Relaxed structures: Ga4NPAs2

The P and As atoms of Ga4NPAs2 were arranged in different patterns on the sites that they share. All patterns used one cell of 16 atoms with 6 of these sites, and the atoms and the lattice relaxed.

Ga4NPAs2 (C2), relaxed in PBEsol (VASP):
{"group": "C2", "cell": {"a": 7.538, "b": 10.463, "c": 5.331, "beta": 135.0}, "sites": [["As", "2a", 0, 0, 0], ["As", "2b", 0, 0.25, 0.5], ["Ga", "4c", 0.2058, 0.6142, 0.424], ["Ga", "4c", 0.2182, 0.3857, 0.0124], ["N", "2a", 0, 0.5, 0], ["P", "2b", 0, 0.75, 0.5]]}

Ga4NPAs2 (Fmm2), relaxed in PBEsol (VASP):
{"group": "Fmm2", "cell": {"a": 7.529, "b": 7.529, "c": 10.536}, "sites": [["As", "8b", 0.25, 0.25, 0.25], ["Ga", "8c", 0, 0.2176, 0.3902], ["Ga", "8d", 0.2175, 0, 0.6099], ["N", "4a", 0, 0, 0.5], ["P", "4a", 0, 0, 0]]}

Ga4NPAs2 (Aem2), relaxed in PBEsol (VASP):
{"group": "Aem2", "cell": {"a": 7.539, "b": 7.537, "c": 10.465}, "sites": [["As", "4b", 0.5, 0, 0.4998], ["As", "4c", 0.2501, 0.25, 0.7499], ["Ga", "4c", 0.0341, 0.25, 0.1316], ["Ga", "4c", 0.458, 0.25, 0.14], ["Ga", "8d", 0.2427, 0.0379, 0.3642], ["N", "4c", 0.2423, 0.25, 0.2501], ["P", "4a", 0, 0, 0.0002]]}

Ga4NPAs2 (Ama2), relaxed in PBEsol (VASP):
{"group": "Ama2", "cell": {"a": 7.539, "b": 7.54, "c": 10.468}, "sites": [["As", "4a", 0, 0, 0.0003], ["As", "4b", 0.25, 0.2498, 0.75], ["Ga", "4b", 0.25, 0.0374, 0.3666], ["Ga", "4b", 0.25, 0.4615, 0.3617], ["Ga", "8c", 0.0379, 0.2549, 0.1357], ["N", "4b", 0.25, 0.2495, 0.2499], ["P", "4a", 0, 0, 0.4999]]}
